Computed properties of Zn3Si2GeN6 (P31m)

This crystal was built from ZnSiN2 (P3m1; itself made from GaN by substitution) by replacing 33.3% of the Si by Ge in an ordered pattern.

Method
The geometry is from PBE (VASP, 520 eV cutoff) under symmetry constraints. Single-point runs followed with r2SCAN+D3(BJ) (VASP). Values from the machine-learned potential PET-MAD-S 1.6+D3(BJ) follow a separate relaxation.

Computing times, on virtual CPUs of a shared server
Method | k-points | One run
PBE (VASP) | 5×5×5 | 91 s on 1 CPU
r2SCAN+D3(BJ) (VASP) | 5×5×5 | 2.1 min on 2 CPUs
PET-MAD-S 1.6+D3(BJ) | n/a | under 1 s on 1 CPU
One run is the wall time to compute the 12-atom cell from scratch, at fixed geometry with those k-points, plus any analysis of its bands, orbitals and charges, which differs between methods.

Properties
Property | PBE | PET-MAD-S 1.6+D3(BJ) | r2SCAN+D3(BJ)
Band gap (eV) | 0.00 | n/a | 0.29
Formation energy (eV/atom) | −0.307 | −0.567 | n/a
Volume per atom (Å³) | 11.16 | 10.66 | n/a
Bulk modulus (GPa) | 158 | 181 | n/a
Shear modulus (GPa) | 85 | 101 | n/a
Debye temperature from elasticity (K) | 608 | 655 | n/a

It has no band gap in PBE.

Stability
At 0 K, PBE finds no imaginary vibration at the zone centre.

Structure
The crystal is trigonal (P31m). Its primitive cell in POSCAR format:
Zn3Si2GeN6
1.0
4.6794 -2.7016 0
0 5.4033 0
0 0 5.296
N Ge Si Zn
6 1 2 3
Direct
0.9801 0.9801 0.8923
0.3333 0.6866 0.8923
0.6866 0.3333 0.8923
0.3333 0.3333 0.366
0.6667 0 0.3325
0 0.6667 0.3325
0.3333 0.3333 0.0291
0.6667 0 0.0182
0 0.6667 0.0182
0.9909 0.9909 0.4922
0.3333 0.6758 0.4922
0.6758 0.3333 0.4922

Zn has 4 N at 1.97 to 2.12 Å; Si has 4 N at 1.66 to 1.87 Å; Ge has 4 N at 1.78 to 2.04 Å.